Cubic W6Co4Ni2C from first principles

The starting structure is that of Mo6Ni6C (Fd-3m), with the Ni on one of its sites replaced by Co, and Mo replaced by W.

VASP relaxed the atoms and the lattice in PBE, with PBE PAW potentials (C, Co, Ni_pv, W_sv), a 520 eV cutoff, Gaussian smearing of 0.1 eV and 4×4×4 k-points along the computed cell's own vectors. The spins are collinear and spin–orbit coupling is left out, so no moment has an orbital part. An atom's moment is the part within a sphere round it, so the atoms' moments needn't add up to the cell's.

Computing times, on virtual CPUs of a shared server
Method | k-points | Work | Runs | Total CPU time
PBE (VASP) | 4×4×4 | 1 cell of 26 atoms, relaxed | 4 | 7 h
A total includes any relaxation, mostly from another method's geometry, and further runs for band edges, spin states, other properties or references, whose cells and meshes can differ.

The PBE formation energy is against the pure elements, each relaxed by the same method, and has no fitted corrections. In a test on known compounds, such values lay typically 0.05 eV per atom from measured enthalpies, and over 0.18 in one case of ten. It doesn't show whether the crystal is stable against other compounds.

The crystal is cubic (Fd-3m). Its 26-atom cell in fractional coordinates:
a, b, c = 7.704, 7.704, 7.704 Å; α, β, γ = 60°, 60°, 60°
C 0.5 0.5 0.5
C 0.75 0.75 0.75
Co 0.3341 0.3341 0.9977
Co 0.3341 0.3341 0.3341
Co 0.2523 0.9159 0.9159
Co 0.9159 0.9159 0.9159
Co 0.9977 0.3341 0.3341
Co 0.3341 0.9977 0.3341
Co 0.9159 0.9159 0.2523
Co 0.9159 0.2523 0.9159
Ni 0.125 0.625 0.125
Ni 0.125 0.125 0.625
Ni 0.625 0.125 0.125
Ni 0.125 0.125 0.125
W 0.2997 0.7003 0.7003
W 0.7003 0.7003 0.2997
W 0.7003 0.2997 0.7003
W 0.2997 0.7003 0.2997
W 0.5497 0.9503 0.5497
W 0.5497 0.9503 0.9503
W 0.9503 0.5497 0.5497
W 0.9503 0.5497 0.9503
W 0.2997 0.2997 0.7003
W 0.5497 0.5497 0.9503
W 0.9503 0.9503 0.5497
W 0.7003 0.2997 0.2997

Spin moments in μB, in the same order of atoms:
PBE: 0.00 0.00 0.00 0.00 0.00 0.00 0.00 0.00 0.00 0.00 0.00 0.00 0.00 0.00 0.00 0.00 0.00 0.00 0.00 0.00 0.00 0.00 0.00 0.00 0.00 0.00

Property | Method and value
Net spin moment of the 26-atom cell | PBE gives 0.01 μB
Formation energy | PBE gives −0.062 eV/atom
Volume | PBE gives 12.43 Å³ per atom

In PBE the state given has no atom with a moment of 0.1 μB or more, and no gap or one of under 0.1 eV. Its spins started with sizes of 2.5 μB on Co and 1.5 μB on Ni. The crystal was first relaxed from a start with parallel spins, and two other patterns of signs were then tried at that geometry. Both ended with much the same moments as the first. An order that wasn't tried may lie lower. The relaxation kept the symmetry of the atoms and their starting spins. Any distortions of under 0.02 Å were then averaged out.